Relaxed structures: Ta3NiSi4

The amount of As in Ta3NiSi4 was varied, by putting it in place of one Si atom (next to 2 Ni, 3 Si and 4 Ta) in cells of 32, 16 and 8 atoms. In each cell the atoms and the lattice relaxed.

As substituting for Si (next to 2 Ni, 3 Si and 4 Ta) in Ta3NiSi4 (Pm), 6.25% As, relaxed in PBEsol:
32
Lattice="0 -7.5761 0 3.8357 -3.7881 6.1568 -5.9648 0 6.3703" pbc="T T T"
Ta -0.929 -3.788 1.115
Ta -1.034 -7.576 1.177
Si -0.877 -5.655 2.956
Si -0.877 -1.921 2.956
Si 0.566 -7.576 3.3
Si 0.434 -3.788 3.567
Ta -1.983 -7.576 4.251
Ta -2.092 -3.788 4.252
Si 1.832 -9.479 5.701
Ni -0.765 -5.677 5.713
Si 1.832 -5.673 5.701
Ni -0.765 -1.899 5.713
Si -3.089 -5.7 5.756
Si -3.089 -1.876 5.756
Si 0.325 -7.576 6.073
Si -4.557 -3.788 6.09
Si 0.337 -3.788 6.205
As -4.626 -7.576 6.752
Ta -2.076 -7.576 7.38
Ta -2.017 -3.788 7.363
Ta 0.521 -9.402 8.081
Ta 0.521 -5.75 8.081
Ta -4.371 -5.407 8.239
Ta -4.371 -2.169 8.239
Si -1.938 -9.49 9.206
Si -1.938 -5.662 9.206
Si -0.588 -7.576 9.65
Si -0.529 -3.788 9.717
Ta -3.092 -7.576 10.518
Ta -3.127 -3.788 10.504
Ni -1.817 -9.51 11.977
Ni -1.817 -5.643 11.977

As substituting for Si (next to 2 Ni, 3 Si and 4 Ta) in Ta3NiSi4 (Pm), 12.5% As, relaxed in PBEsol:
16
Lattice="-4.9167 3.7753 0.1238 -4.9167 -3.7753 0.1238 3.8289 0 6.1917" pbc="T T T"
As -8.448 0 0.698
Ta -1.052 0 1.102
Ta -5.868 0 1.247
Ta -3.347 -1.596 1.988
Ta -3.347 1.596 1.988
Si -0.893 -1.923 2.941
Si -0.893 1.923 2.941
Si 0.524 0 3.27
Si -4.459 0 3.821
Ta -1.993 0 4.288
Ta -7.031 0 4.373
Ni -0.748 -1.947 5.749
Ni -0.748 1.947 5.749
Si -3.103 -1.878 5.783
Si -3.103 1.878 5.783
Si 0.303 0 5.988

As substituting for Si (next to 2 Ni, 3 Si and 4 Ta) in Ta3NiSi4 (Pm), 25% As, relaxed in PBEsol:
8
Lattice="0 -3.5404 0 -4.9477 0 0.3791 1.4129 0 -6.9761" pbc="T T T"
As -2.133 0 -6.366
Ta 0.341 0 -5.798
Ta -2.154 -1.77 -4.429
Si 0.376 -1.77 -3.872
Si -3.171 0 -2.669
Ta -0.729 0 -2.295
Si -2.017 -1.77 -0.804
Ni -4.651 -1.77 -0.156
